Relaxed structures: CdSnCl6

One point defect at a time was put into a sheet of CdSnCl6: Sn vacancy; Cl-on-Sn antisite. The perfect cell has 32 atoms. Its lattice was held, and the atoms relaxed.

A neutral Sn vacancy in a sheet of CdSnCl6, 32-atom cell, spin-polarized, relaxed in PBE (GPAW):
31
Lattice="13.229 0 0 -6.6145 11.4567 0 0 0 15.8725" pbc="T T F"
Cl 7.574 2.129 6.438
Cl 1.364 9.561 6.438
Cl -2.324 11.223 6.438
Cl 4.631 3.789 6.516
Cl 7.583 5.645 6.479
Cl -2.29 7.844 6.516
Cl 4.405 7.796 6.479
Cl -5.373 9.473 6.479
Cl 4.273 11.28 6.516
Cl 1.36 2.399 6.847
Cl -1.91 3.351 6.847
Cl 0.549 5.707 6.847
Cd 3.619 1.73 7.936
Cd 9.61 1.73 7.936
Sn 6.615 3.9 7.936
Cd 6.615 7.638 7.936
Cd 0 7.997 7.936
Sn -3.378 9.507 7.936
Sn 3.378 9.507 7.936
Cl -1.36 2.399 9.025
Cl 1.91 3.351 9.025
Cl -0.55 5.707 9.025
Cl 5.655 2.129 9.434
Cl 8.598 3.789 9.356
Cl 5.646 5.645 9.394
Cl -4.405 7.796 9.394
Cl 2.29 7.844 9.356
Cl 5.373 9.473 9.394
Cl -1.364 9.561 9.434
Cl 2.324 11.223 9.434
Cl -4.273 11.28 9.356

A neutral Cl-on-Sn antisite in a sheet of CdSnCl6, 32-atom cell, spin-polarized, relaxed in PBE (GPAW):
32
Lattice="13.229 0 0 -6.6145 11.4567 0 0 0 15.8725" pbc="T T F"
Cl -2.081 3.621 6.275
Cl 1.112 2.086 6.406
Cl 7.607 2.106 6.411
Cl 4.217 11.272 6.419
Cl 4.559 3.776 6.487
Cl 7.535 5.603 6.472
Cl 4.374 7.797 6.533
Cl -5.307 9.435 6.501
Cl -2.404 11.356 6.539
Cl 0.835 5.516 6.642
Cl -2.189 7.862 6.602
Cl 1.267 9.37 6.561
Cd 9.884 1.915 7.746
Cd 3.21 1.963 7.947
Sn 6.579 3.815 7.903
Cl -0.09 3.868 7.947
Cd 6.633 7.624 7.947
Sn 3.321 9.536 7.947
Sn -3.324 9.575 7.991
Cd -0.026 7.663 8.148
Cl -1.055 2.243 9.252
Cl 8.631 3.688 9.293
Cl 2.438 11.399 9.333
Cl 5.497 2.128 9.355
Cl 5.71 5.602 9.393
Cl -4.394 7.853 9.423
Cl 5.354 9.495 9.361
Cl -4.3 11.344 9.408
Cl 2.054 3.718 9.488
Cl 2.266 7.893 9.475
Cl -1.33 9.54 9.484
Cl -0.872 5.716 9.619
